LaIrGa2 (Cmcm)

This crystal was built from LaIrGe2 (Cmcm) by replacing Ge by Ga.

How was it computed?
The geometry is from r2SCAN (500 eV cutoff) under symmetry constraints. Values from the hybrid HSE06, PBEsol and the machine-learned potential PET-OMat-S follow a separate relaxation.

Computing times, on virtual CPUs of a shared AMD EPYC server
Method | k-points | One run
r2SCAN | 8×8×8 | 1.8 min on 1 CPU
PBEsol | 8×8×8 | 75 s on 1 CPU
r2SCAN+SOC | 8×8×8 | 1.9 min on 4 CPUs
HSE06 | 7×7×7 | 97 s on 8 CPUs
PET-OMat-S | n/a | under 1 s on 1 CPU
One run is the wall time to compute the 8-atom cell from scratch, at fixed geometry with those k-points, plus any analysis of its bands, orbitals and charges, which differs between methods.

HSE06 tends to make a metal's bands too wide and its moments too large, so a GGA is often nearer to measurement. The density of states is a broadened average over interpolated bands, and can be 20% or more from the value at the Fermi level itself.

Where are the atoms?
The crystal is orthorhombic, Cmcm (No. 63), with a = 4.340 Å, b = 18.101 Å, c = 4.260 Å. Its sites are Ga 4c (0, 0.4631, 1/4), 4c (0, 0.2489, 3/4); La 4c (0, 0.1102, 1/4); Ir 4c (0, 0.3254, 1/4).

What does the calculation predict?
Formation energy (eV/atom): r2SCAN gives −0.815, HSE06 gives −0.826, PBEsol gives −0.712, PET-OMat-S gives −0.717
Volume per atom (Å³): r2SCAN gives 20.92, HSE06 gives 20.93, PBEsol gives 20.38, PET-OMat-S gives 21.23
Bulk modulus (GPa): PBEsol gives 104, PET-OMat-S gives 88
Density of states at E_F (states/eV per atom): r2SCAN gives 0.60, HSE06 gives 0.49, PBEsol gives 0.66
Shear modulus (GPa): PBEsol gives 25, PET-OMat-S gives 18
Debye temperature from elasticity (K): PBEsol gives 201, PET-OMat-S gives 171
Highest phonon at Γ (cm⁻¹): PBEsol gives 229, PET-OMat-S gives 211

It has no band gap in r2SCAN, and the states at the Fermi level are mainly Ga p, La d and Ir d. It has none in HSE06 either.

What is known of its stability?
At 0 K, PBEsol finds no imaginary vibration at the zone centre.